Relaxed structures: Ca2CuO3

In Ca2CuO3, one Ca atom in 10 was replaced by Na or La. All runs used one cell of 30 atoms, in which the atoms and the lattice relaxed.

Na substituting for Ca in Ca2CuO3 (Immm), 1 in 10, relaxed in r2SCAN:
30
Lattice="-6.513 3.7632 0 4.8871 1.8857 -6.0214 -4.8871 -1.8857 -6.0214" pbc="T T T"
O -3.257 1.882 -12.012
O 0 0 -10.183
Ca -4.894 1.904 -10.218
Ca -1.619 1.859 -10.218
O -8.204 1.818 -7.927
O -4.83 1.833 -7.932
O -1.683 1.93 -7.932
O 1.691 1.945 -7.927
Ca -3.205 -0.003 -7.822
Na 0 0 -7.815
Ca -3.308 3.766 -7.822
O -4.898 -0.004 -6.024
O -1.685 0 -5.994
Cu -8.153 1.882 -6.028
Cu -4.879 1.883 -6.035
Cu -1.634 1.88 -6.035
Cu 1.64 1.881 -6.028
O -4.828 3.763 -5.994
O -1.615 3.767 -6.024
Ca -3.278 -0.022 -4.198
Ca 0 0 -4.247
Ca -3.235 3.785 -4.198
O -8.145 1.885 -4.115
O -4.897 1.868 -4.119
O -1.616 1.895 -4.119
O 1.632 1.879 -4.115
O 0 0 -1.933
Ca -4.894 1.863 -1.802
Ca -1.619 1.9 -1.802
Cu 0 0 -0.026

Na substituting for Ca in Ca2CuO3 (Immm), 1 in 10, relaxed in PBEsol:
30
Lattice="-6.4867 3.7543 0 4.8676 1.8815 -5.9803 -4.8676 -1.8815 -5.9803" pbc="T T T"
O -3.243 1.877 -11.928
Ca -4.874 1.899 -10.151
Ca -1.613 1.856 -10.151
O 0 0 -10.113
O -8.175 1.811 -7.877
O -4.807 1.827 -7.883
O -1.68 1.928 -7.883
O 1.688 1.943 -7.877
Ca -3.194 -0.003 -7.768
Na 0 0 -7.76
Ca -3.292 3.757 -7.768
O -4.879 -0.004 -5.983
Cu -8.124 1.877 -5.986
Cu -4.856 1.878 -5.993
Cu -1.63 1.877 -5.993
Cu 1.637 1.878 -5.986
O -1.607 3.758 -5.983
O -1.684 0 -5.946
O -4.803 3.754 -5.946
Ca -3.266 -0.023 -4.171
Ca 0 0 -4.219
Ca -3.22 3.777 -4.171
O -8.114 1.879 -4.082
O -4.878 1.862 -4.086
O -1.608 1.893 -4.086
O 1.627 1.875 -4.082
O 0 0 -1.928
Ca -4.874 1.86 -1.79
Ca -1.613 1.894 -1.79
Cu 0 0 -0.03

Na substituting for Ca in Ca2CuO3 (Immm), 1 in 10, relaxed in HSE06:
30
Lattice="-6.5326 3.7744 0 4.9024 1.8923 -6.0239 -4.9024 -1.8923 -6.0239" pbc="T T T"
O -3.266 1.887 -12.015
O 0 0 -10.196
Ca -4.909 1.91 -10.219
Ca -1.624 1.865 -10.219
O -8.236 1.818 -7.925
O -4.84 1.834 -7.932
O -1.693 1.941 -7.932
O 1.704 1.956 -7.925
Ca -3.215 -0.001 -7.828
Na 0 0 -7.819
Ca -3.318 3.776 -7.828
O -4.919 -0.006 -6.027
O -1.697 0 -5.998
Cu -8.183 1.887 -6.028
Cu -4.892 1.887 -6.037
Cu -1.641 1.888 -6.037
Cu 1.65 1.888 -6.028
O -4.835 3.774 -5.998
O -1.614 3.781 -6.027
Ca -3.29 -0.025 -4.196
Ca 0 0 -4.245
Ca -3.243 3.799 -4.196
O -8.174 1.892 -4.121
O -4.914 1.871 -4.125
O -1.618 1.904 -4.125
O 1.641 1.883 -4.121
O 0 0 -1.931
Ca -4.908 1.87 -1.806
Ca -1.624 1.904 -1.806
Cu 0 0 -0.028

Na substituting for Ca in Ca2CuO3 (Immm), 1 in 10, relaxed in HISS:
30
Lattice="-6.5011 3.7571 0 4.8785 1.8832 -6.0125 -4.8785 -1.8832 -6.0125" pbc="T T T"
O -3.251 1.879 -11.994
O 0 0 -10.182
Ca -4.885 1.9 -10.196
Ca -1.616 1.857 -10.196
O -8.196 1.811 -7.904
O -4.816 1.825 -7.911
O -1.685 1.932 -7.911
O 1.695 1.946 -7.904
Ca -3.198 -0.002 -7.817
Na 0 0 -7.809
Ca -3.304 3.759 -7.817
O -4.894 -0.008 -6.016
O -1.688 0 -5.988
Cu -8.142 1.879 -6.017
Cu -4.868 1.879 -6.025
Cu -1.633 1.878 -6.025
Cu 1.641 1.879 -6.017
O -4.814 3.757 -5.988
O -1.607 3.765 -6.016
Ca -3.273 -0.022 -4.184
Ca 0 0 -4.234
Ca -3.228 3.78 -4.184
O -8.133 1.884 -4.119
O -4.889 1.864 -4.123
O -1.612 1.893 -4.123
O 1.632 1.874 -4.119
O 0 0 -1.92
Ca -4.885 1.859 -1.805
Ca -1.616 1.898 -1.805
Cu 0 0 -0.027

La substituting for Ca in Ca2CuO3 (Immm), 1 in 10, relaxed in r2SCAN:
30
Lattice="-6.5322 3.8128 0 4.9006 1.9087 -6.1155 -4.9006 -1.9087 -6.1155" pbc="T T T"
O -3.266 1.906 -12.228
Ca -4.882 1.855 -10.44
Ca -1.651 1.958 -10.44
O 0 0 -10.268
O -8.17 1.896 -8.093
O -4.904 1.888 -8.1
O -1.629 1.925 -8.1
O 1.637 1.917 -8.093
Ca -3.335 -0.005 -7.94
La 0 0 -7.939
Ca -3.198 3.818 -7.94
O -4.912 -0.01 -6.111
O -1.671 0.002 -6.113
Cu -8.195 1.897 -6.097
Cu -4.882 1.89 -6.103
Cu -1.65 1.923 -6.103
Cu 1.663 1.916 -6.097
O -4.861 3.81 -6.113
O -1.62 3.823 -6.111
Ca -3.253 0.035 -4.317
Ca 0 0 -4.27
Ca -3.279 3.777 -4.317
O -8.171 1.91 -4.131
O -4.897 1.909 -4.132
O -1.635 1.903 -4.132
O 1.638 1.903 -4.131
O 0 0 -1.97
Ca -4.887 1.929 -1.816
Ca -1.646 1.884 -1.816
Cu 0 0 -0.003

La substituting for Ca in Ca2CuO3 (Immm), 1 in 10, relaxed in PBEsol:
30
Lattice="-6.4983 3.8047 0 4.8751 1.9046 -6.0613 -4.8751 -1.9046 -6.0613" pbc="T T T"
Ca -4.856 1.851 -10.348
Ca -1.642 1.954 -10.348
O 0 0 -10.173
O -8.123 1.894 -8.023
O -4.881 1.886 -8.03
O -1.618 1.919 -8.03
O 1.625 1.911 -8.023
Ca -3.316 -0.005 -7.868
La 0 0 -7.865
Ca -3.182 3.81 -7.868
O -4.887 -0.009 -6.056
O -1.662 0.002 -6.058
Cu -4.86 1.888 -6.051
Cu -1.639 1.917 -6.051
O -4.836 3.802 -6.058
O -1.611 3.814 -6.056
Cu -8.148 1.894 -6.045
Cu 1.649 1.911 -6.045
Ca -3.238 0.036 -4.279
Ca -3.261 3.768 -4.279
Ca 0 0 -4.234
O -8.126 1.905 -4.092
O -4.871 1.906 -4.094
O -1.628 1.899 -4.094
O 1.628 1.899 -4.092
O 0 0 -1.956
Ca -4.861 1.923 -1.798
Ca -1.637 1.881 -1.798
Cu 0 0 -0.003
O -3.249 1.902 0.001

La substituting for Ca in Ca2CuO3 (Immm), 1 in 10, relaxed in HSE06:
30
Lattice="-6.5428 3.8248 0 4.9089 1.9156 -6.1184 -4.9089 -1.9156 -6.1184" pbc="T T T"
O -3.271 1.912 -12.233
Ca -4.892 1.857 -10.44
Ca -1.65 1.968 -10.44
O 0 0 -10.274
O -8.174 1.904 -8.095
O -4.921 1.898 -8.109
O -1.622 1.927 -8.109
O 1.631 1.921 -8.095
Ca -3.34 0 -7.947
La 0 0 -7.945
Ca -3.203 3.824 -7.947
O -4.915 -0.021 -6.113
O -1.659 -0.004 -6.122
Cu -8.202 1.9 -6.101
Cu -4.895 1.895 -6.107
Cu -1.648 1.93 -6.107
Cu 1.659 1.925 -6.101
O -4.884 3.829 -6.122
O -1.628 3.846 -6.113
Ca -3.253 0.043 -4.318
Ca 0 0 -4.27
Ca -3.29 3.782 -4.318
O -8.18 1.913 -4.134
O -4.904 1.916 -4.129
O -1.639 1.909 -4.129
O 1.637 1.911 -4.134
O 0 0 -1.959
Ca -4.894 1.931 -1.821
Ca -1.648 1.894 -1.821
Cu 0 0 0.001

La substituting for Ca in Ca2CuO3 (Immm), 1 in 10, relaxed in HISS:
30
Lattice="-6.5097 3.8141 0 4.8846 1.911 -6.1041 -4.8846 -1.911 -6.1041" pbc="T T T"
O -3.255 1.907 -12.2
Ca -4.873 1.843 -10.411
Ca -1.637 1.971 -10.411
O 0 0 -10.283
O -8.136 1.886 -8.065
O -4.897 1.89 -8.103
O -1.612 1.924 -8.103
O 1.626 1.928 -8.065
Ca -3.317 0.019 -7.929
La 0 0 -7.926
Ca -3.193 3.795 -7.929
O -4.886 -0.055 -6.1
O -1.643 -0.026 -6.11
Cu -8.163 1.884 -6.086
Cu -4.872 1.884 -6.091
Cu -1.637 1.93 -6.091
Cu 1.653 1.93 -6.086
O -4.867 3.84 -6.11
O -1.624 3.869 -6.1
Ca 0 0 -4.261
Ca -3.228 0.057 -4.307
Ca -3.282 3.757 -4.307
O -8.145 1.899 -4.133
O -4.883 1.907 -4.107
O -1.627 1.907 -4.107
O 1.635 1.915 -4.133
O 0 0 -1.923
Ca -4.873 1.916 -1.821
Ca -1.637 1.898 -1.821
Cu 0 0 0
